Relaxed structures: Ta2RuAl3

In Ta2RuAl3, a fraction x of the Ru atoms was replaced by Ir. Every composition used one cell of 12 atoms with 2 of these sites, and the atoms and the lattice relaxed.

Ta4IrRuAl6 (P-3m1), relaxed in PBEsol (GPAW):
{"group": "P-3m1", "cell": {"a": 5.116, "c": 8.028}, "sites": [["Al", "6i", 0.1693, 0.3387, 0.749], ["Ir", "1a", 0, 0, 0], ["Ru", "1b", 0, 0, 0.5], ["Ta", "2d", "1/3", "2/3", 0.0695], ["Ta", "2d", "1/3", "2/3", 0.4279]]}
